Relaxed structures: HfZr3N4

The amount of Ti in HfZr3N4 was varied, by putting it in place of one Zr atom (site 1 of 3) in cells of 48 and 16 atoms. In each cell the atoms and the lattice relaxed.

HfZr3N4 (P-3m1), relaxed in PBEsol (Quantum ESPRESSO):
{"group": "P-3m1", "cell": {"a": 3.153, "c": 21.709}, "sites": [["Hf", "2d", "1/3", "2/3", 0.8127], ["N", "1a", 0, 0, 0], ["N", "1b", 0, 0, 0.5], ["N", "2c", 0, 0, 0.1259], ["N", "2c", 0, 0, 0.2486], ["N", "2c", 0, 0, 0.3745], ["Zr", "2d", "1/3", "2/3", 0.0627], ["Zr", "2d", "1/3", "2/3", 0.312], ["Zr", "2d", "1/3", "2/3", 0.5627]]}

HfZr3N4 (P-3m1), relaxed in SCAN (VASP):
{"group": "P-3m1", "cell": {"a": 3.168, "c": 21.843}, "sites": [["Hf", "2d", "1/3", "2/3", 0.8128], ["N", "1a", 0, 0, 0], ["N", "1b", 0, 0, 0.5], ["N", "2c", 0, 0, 0.1265], ["N", "2c", 0, 0, 0.2479], ["N", "2c", 0, 0, 0.3742], ["Zr", "2d", "1/3", "2/3", 0.0629], ["Zr", "2d", "1/3", "2/3", 0.3115], ["Zr", "2d", "1/3", "2/3", 0.5628]]}

Ti substituting for Zr (site 1 of 3) in HfZr3N4 (P-3m1), 5.56% Ti, relaxed in PBEsol (Quantum ESPRESSO):
{"group": "P31m", "cell": {"a": 5.446, "c": 21.657}, "sites": [["Hf", "1a", 0, 0, 0.8137], ["Hf", "2b", "1/3", "2/3", 0.8137], ["Hf", "3c", 0, 0.3325, 0.1859], ["N", "3c", 0, 0.6666, 0.2475], ["N", "3c", 0, 0.6666, 0.8752], ["N", "3c", 0, 0.6667, 0.4998], ["N", "3c", 0, 0.6667, 0.6258], ["N", "3c", 0, 0.6668, 0.7521], ["N", "3c", 0, 0.6668, 0.3738], ["N", "3c", 0, 0.6729, 0.0016], ["N", "3c", 0, 0.673, 0.1243], ["Ti", "1a", 0, 0, 0.0626], ["Zr", "1a", 0, 0, 0.311], ["Zr", "1a", 0, 0, 0.5627], ["Zr", "2b", "1/3", "2/3", 0.0627], ["Zr", "2b", "1/3", "2/3", 0.311], ["Zr", "2b", "1/3", "2/3", 0.5627], ["Zr", "3c", 0, 0.3325, 0.9387], ["Zr", "3c", 0, 0.3333, 0.4369], ["Zr", "3c", 0, 0.3334, 0.6885]]}

Ti substituting for Zr (site 1 of 3) in HfZr3N4 (P-3m1), 16.7% Ti, relaxed in PBEsol (Quantum ESPRESSO):
16
Lattice="3.1253 0 0 -1.5627 2.7066 0 0 0 21.538" pbc="T T T"
N 0 0 0.107
Ti 0 1.804 1.35
N 0 0 2.602
Hf 1.563 0.902 3.929
N 0 0 5.273
Zr 0 1.804 6.652
N 0 0 8.017
Zr 1.563 0.902 9.386
N 0 0 10.753
Zr 0 1.804 12.12
N 0 0 13.491
Zr 1.563 0.902 14.852
N 0 0 16.233
Hf 0 1.804 17.572
N 0 0 18.906
Zr 1.563 0.902 20.291

Ti substituting for Zr (site 1 of 3) in HfZr3N4 (P-3m1), 16.7% Ti, relaxed in SCAN (VASP):
16
Lattice="3.14 0 0 -1.57 2.7193 0 0 0 21.6629" pbc="T T T"
N 0 0 0.108
Ti 0 1.813 1.37
N 0 0 2.634
Hf 1.57 0.906 3.952
N 0 0 5.29
Zr 0 1.813 6.682
N 0 0 8.059
Zr 1.57 0.906 9.436
N 0 0 10.814
Zr 0 1.813 12.191
N 0 0 13.571
Zr 1.57 0.906 14.945
N 0 0 16.34
Hf 0 1.813 17.675
N 0 0 19.002
Zr 1.57 0.906 20.404
